Relaxed structures: Si2CGe

The amount of Ga in Si2CGe was varied, by putting it in place of one Si atom (site 4 of 6) in cells of 36, 24 and 12 atoms. In each cell the atoms and the lattice relaxed.

Si2CGe (Cm), relaxed in LDA (CP2K):
{"group": "Cm", "cell": {"a": 12.798, "b": 3.403, "c": 8.379, "beta": 106.19}, "sites": [["C", "2a", 0.0169, 0, 0.6332], ["C", "2a", 0.0748, 0, 0.2935], ["C", "2a", 0.2264, 0.5, 0.5924], ["Ge", "2a", 0.1646, 0.5, 0.9797], ["Ge", "2a", 0.3443, 0, 0.3278], ["Ge", "2a", 0.4154, 0, 0.9206], ["Si", "2a", 0.0637, 0.5, 0.1685], ["Si", "2a", 0.1006, 0.5, 0.6923], ["Si", "2a", 0.2092, 0, 0.4657], ["Si", "2a", 0.2809, 0, 0.0459], ["Si", "2a", 0.3886, 0.5, 0.7271], ["Si", "2a", 0.4646, 0.5, 0.4034]]}

Ga substituting for Si (site 4 of 6) in Si2CGe (Cm), 5.56% Ga, relaxed in r2SCAN (VASP):
36
Lattice="-4.9234 -6.6387 -0.0074 -7.5688 3.3203 -0.0074 2.2764 0.6047 -8.1982" pbc="T T T"
Si -6.815 -1.83 -7.828
Si -0.093 -1.802 -7.818
Si -1.02 1.526 -7.821
Si -2.679 -4.247 -6.819
Si -3.552 -0.962 -6.819
Ga -4.439 2.375 -6.807
C -3.255 -2.642 -5.799
C -9.985 -2.532 -5.763
C -4.12 0.563 -5.756
Ge -5.798 -5.083 -5.532
Ge -6.674 -1.784 -5.532
Ge -7.511 1.559 -5.522
Si -4.885 -3.075 -4.892
Si -5.755 0.213 -4.894
Si 0.914 0.279 -4.886
Si -8.68 -2.282 -4.413
Si -1.959 -2.297 -4.395
Si -2.863 0.993 -4.405
C -8.306 -3.983 -3.384
C -9.164 -0.658 -3.348
C -2.477 -0.658 -3.341
C -11.467 -3.033 -3.029
C -4.766 -3.043 -3.018
C -5.655 0.262 -3.022
Si -3.399 -4.455 -2.511
Si -4.28 -1.138 -2.511
Si -5.159 2.184 -2.544
Si -6.592 -3.528 -2.239
Si -7.473 -0.203 -2.244
Si -0.784 -0.214 -2.237
Ge -6.242 -5.221 -0.653
Ge -7.128 -1.884 -0.653
Ge -7.992 1.431 -0.696
Ge -3.253 -4.41 -0.161
Ge -4.131 -1.105 -0.161
Ge -5.033 2.217 -0.225

Ga substituting for Si (site 4 of 6) in Si2CGe (Cm), 5.56% Ga, relaxed in PBEsol (VASP):
36
Lattice="-4.9183 -6.5959 -0.0007 -7.5431 3.2857 -0.0007 2.2791 0.6054 -8.2169" pbc="T T T"
Si -6.774 -1.832 -7.857
Si -0.997 1.531 -7.856
Si -0.066 -1.781 -7.849
Si -2.662 -4.214 -6.804
Si -3.527 -0.957 -6.804
Ga -4.406 2.356 -6.772
C -3.239 -2.624 -5.795
C -9.952 -2.53 -5.753
C -4.102 0.56 -5.753
Ge -5.807 -5.053 -5.553
Ge -6.674 -1.789 -5.553
Ge -7.505 1.533 -5.538
Si -4.866 -3.056 -4.896
Si -5.736 0.201 -4.9
Si 0.913 0.281 -4.9
Si -8.658 -2.279 -4.39
Si -1.958 -2.283 -4.382
Si -2.854 0.984 -4.39
C -8.287 -3.964 -3.367
C -9.139 -0.665 -3.333
C -2.471 -0.656 -3.332
C -11.437 -3.023 -3.03
C -4.751 -3.025 -3.022
C -5.637 0.251 -3.029
Si -5.153 2.157 -2.556
Si -3.402 -4.428 -2.515
Si -4.276 -1.138 -2.515
Si -6.57 -3.508 -2.264
Si -7.446 -0.211 -2.266
Si -0.776 -0.21 -2.265
Ge -7.926 1.421 -0.684
Ge -6.2 -5.181 -0.644
Ge -7.079 -1.872 -0.644
Ge -3.263 -4.386 -0.161
Ge -4.134 -1.106 -0.161
Ge -5.055 2.184 -0.231

Ga substituting for Si (site 4 of 6) in Si2CGe (Cm), 5.56% Ga, relaxed in LDA (CP2K):
36
Lattice="-4.8754 -6.5478 -0.0007 -7.4821 3.2652 -0.0007 2.2601 0.6003 -8.1287" pbc="T T T"
Si -6.726 -1.813 -7.767
Si -0.076 -1.771 -7.762
Si -0.995 1.513 -7.767
Si -2.639 -4.183 -6.743
Si -3.498 -0.949 -6.743
Ga -4.368 2.341 -6.719
C -3.214 -2.605 -5.738
C -9.871 -2.505 -5.695
C -4.069 0.554 -5.694
Ge -5.746 -5.015 -5.489
Ge -6.609 -1.769 -5.489
Ge -7.435 1.527 -5.478
Si -4.829 -3.034 -4.846
Si -5.691 0.203 -4.849
Si 0.904 0.276 -4.848
Si -8.581 -2.258 -4.352
Si -2.826 0.979 -4.352
Si -1.936 -2.265 -4.344
C -8.213 -3.933 -3.334
C -9.06 -0.656 -3.301
C -2.447 -0.65 -3.3
C -11.344 -3 -2.995
C -4.716 -3.004 -2.989
C -5.594 0.252 -2.994
Si -3.369 -4.395 -2.486
Si -4.237 -1.127 -2.486
Si -5.106 2.145 -2.522
Si -6.52 -3.483 -2.226
Si -7.389 -0.205 -2.227
Si -0.772 -0.211 -2.227
Ge -7.878 1.409 -0.672
Ge -6.164 -5.148 -0.637
Ge -7.037 -1.861 -0.637
Ge -3.226 -4.351 -0.158
Ge -4.091 -1.094 -0.158
Ge -4.994 2.175 -0.223

Ga substituting for Si (site 4 of 6) in Si2CGe (Cm), 8.33% Ga, relaxed in r2SCAN (VASP):
24
Lattice="6.6406 -0.0221 -0.003 1.7726 -6.6625 0 1.3854 3.9337 -8.2512" pbc="T T T"
Si 6.496 -1.855 -7.86
Si 5.678 1.519 -7.865
Si 3.119 -0.95 -6.833
Ga 2.238 2.37 -6.814
C 3.398 -2.566 -5.787
C 2.559 0.579 -5.782
Ge 6.66 -1.802 -5.56
Ge 5.814 1.545 -5.561
Si 8.443 -3.088 -4.92
Si 7.566 0.204 -4.917
Si 4.684 -2.298 -4.415
Si 3.819 0.989 -4.429
C 5.057 -4.018 -3.384
C 4.202 -0.657 -3.356
C 1.915 -3.063 -3.045
C 1.023 0.276 -3.035
Si 2.413 -1.14 -2.553
Si 3.28 -4.48 -2.542
Si 6.745 -3.573 -2.265
Si 5.865 -0.218 -2.24
Ge 6.253 -1.917 -0.714
Ge 7.089 -5.248 -0.638
Ge 3.406 -4.423 -0.176
Ge 2.527 -1.142 -0.231

Ga substituting for Si (site 4 of 6) in Si2CGe (Cm), 8.33% Ga, relaxed in PBEsol (VASP):
24
Lattice="6.6205 -0.0159 -0.0097 1.7612 -6.6182 -0.0002 1.3932 3.9118 -8.2665" pbc="T T T"
Si 6.488 -1.841 -7.901
Si 5.697 1.529 -7.902
Si 3.124 -0.936 -6.826
Ga 2.257 2.364 -6.786
C 3.396 -2.547 -5.791
C 2.558 0.583 -5.784
Ge 6.621 -1.788 -5.593
Ge 5.782 1.537 -5.59
Si 8.419 -3.058 -4.941
Si 7.545 0.21 -4.934
Si 4.669 -2.28 -4.404
Si 3.808 0.988 -4.419
C 5.038 -3.987 -3.383
C 4.187 -0.649 -3.351
C 1.908 -3.04 -3.058
C 1.021 0.276 -3.045
Si 3.256 -4.45 -2.555
Si 2.393 -1.135 -2.565
Si 6.729 -3.547 -2.3
Si 5.852 -0.208 -2.266
Ge 6.281 -1.892 -0.718
Ge 7.087 -5.201 -0.639
Ge 3.375 -4.386 -0.186
Ge 2.491 -1.151 -0.237

Ga substituting for Si (site 4 of 6) in Si2CGe (Cm), 8.33% Ga, relaxed in LDA (CP2K):
24
Lattice="6.5748 -0.0115 -0.006 1.7448 -6.5599 -0.0001 1.3816 3.8778 -8.1759" pbc="T T T"
Si 6.442 -1.817 -7.807
Si 5.641 1.51 -7.811
Si 3.098 -0.927 -6.762
Ga 2.239 2.344 -6.737
C 3.364 -2.522 -5.729
C 2.537 0.577 -5.723
Ge 6.582 -1.767 -5.525
Ge 5.748 1.528 -5.525
Si 8.356 -3.03 -4.883
Si 7.491 0.213 -4.878
Si 4.636 -2.258 -4.366
Si 3.783 0.982 -4.379
C 5.001 -3.949 -3.347
C 4.159 -0.642 -3.317
C 1.887 -3.014 -3.021
C 1.009 0.271 -3.01
Si 3.233 -4.41 -2.521
Si 2.379 -1.123 -2.529
Si 6.673 -3.507 -2.259
Si 5.806 -0.206 -2.229
Ge 6.21 -1.875 -0.698
Ge 7.024 -5.151 -0.63
Ge 3.36 -4.351 -0.178
Ge 2.491 -1.126 -0.228

Ga substituting for Si (site 4 of 6) in Si2CGe (Cm), 16.7% Ga, relaxed in r2SCAN (VASP):
12
Lattice="0.8833 -3.3251 0 5.6953 3.2927 -0.0135 -2.2624 -0.601 8.4105" pbc="T T T"
Si 3.331 0.885 0.395
Ga 0.859 -1.552 1.51
C 0.259 0.069 2.577
Ge 3.467 0.921 2.716
Si 5.243 -0.387 3.401
Si 1.516 0.403 3.908
C 1.904 -1.274 4.971
C -1.257 -0.334 5.297
Si 0.134 -1.744 5.787
Si 3.534 -0.841 6.085
Ge 3.051 0.811 7.701
Ge 0.221 -1.721 8.141

Ga substituting for Si (site 4 of 6) in Si2CGe (Cm), 16.7% Ga, relaxed in PBEsol (VASP):
12
Lattice="0.8771 -3.3019 0 5.6846 3.2775 -0.0175 -2.2625 -0.601 8.4226" pbc="T T T"
Si 3.338 0.887 0.376
Ga 0.872 -1.536 1.54
C 0.261 0.069 2.584
Ge 3.437 0.913 2.702
Si 5.224 -0.38 3.397
Si 1.506 0.4 3.933
C 1.889 -1.266 4.986
C -1.259 -0.334 5.298
Si 0.115 -1.737 5.788
Si 3.523 -0.832 6.076
Ge 3.075 0.817 7.717
Ge 0.188 -1.717 8.146

Ga substituting for Si (site 4 of 6) in Si2CGe (Cm), 16.7% Ga, relaxed in LDA (CP2K):
12
Lattice="0.8703 -3.2765 0 5.6428 3.2528 -0.0178 -2.2463 -0.5967 8.3295" pbc="T T T"
Si 3.309 0.879 0.377
Ga 0.86 -1.525 1.501
C 0.254 0.067 2.554
Ge 3.419 0.908 2.678
Si 5.185 -0.377 3.36
Si 1.498 0.398 3.879
C 1.878 -1.255 4.928
C -1.251 -0.332 5.243
Si 0.119 -1.722 5.73
Si 3.494 -0.826 6.017
Ge 3.035 0.806 7.633
Ge 0.202 -1.7 8.062
